MnFeCo3Ni3 (Pmm2)

This crystal was modelled from MnFePd3Ni3 (Pmm2; itself made from Ni3Fe by substitution) by replacing Pd by Co.

How was it computed?
PBEsol: plane-wave DFT (VASP), gave the structure
PET-OMat-S: machine-learned potential, relaxed for itself

Computing times, on virtual CPUs of a shared server
Method | k-points | One run
PBEsol (VASP) | 10×10×5 | 3.3 min on 8 CPUs
PET-OMat-S | n/a | under 1 s on 1 CPU
One run is the wall time to compute the 8-atom cell from scratch, at fixed geometry with those k-points, plus any analysis of its bands, orbitals and charges, which differs between methods.

The density of states is a broadened average over interpolated bands, and can be 20% or more from the value at the Fermi level itself. The formation energy's elemental references include antiferromagnetic fcc Mn. The spins were started parallel, and another order may lie lower.

Where are the atoms?
The crystal is orthorhombic (Pmm2). Its primitive cell in JSON:
{"lattice_angstrom": [[0.0, 3.5146, 0.0], [0.0, 0.0, 3.468], [6.9101, 0.0, 0.0]], "species": ["Mn", "Fe", "Ni", "Ni", "Ni", "Co", "Co", "Co"], "fractional": [[0.0, 0.0, 0.0015], [0.0, 0.0, 0.498], [0.5, 0.5, 0.9983], [0.5, 0.5, 0.5017], [0.5, 0.0, 0.749], [0.0, 0.5, 0.2511], [0.5, 0.0, 0.2518], [0.0, 0.5, 0.7487]]}

What does the calculation predict?
Property | PBEsol | PET-OMat-S
Formation energy (eV/atom) | −0.009 | −0.035
Spin moment per atom (μB) | 1.31 | n/a
Volume per atom (Å³) | 10.53 | 11.10
Bulk modulus (GPa) | n/a | 171
Density of states at E_F (states/eV per atom) | 1.23 | n/a

It has no band gap in PBEsol, and the states at the Fermi level are mainly Co d and Ni d.

What is known of its stability?
At 0 K, PET-OMat-S finds no imaginary vibration in a supercell of 32 atoms.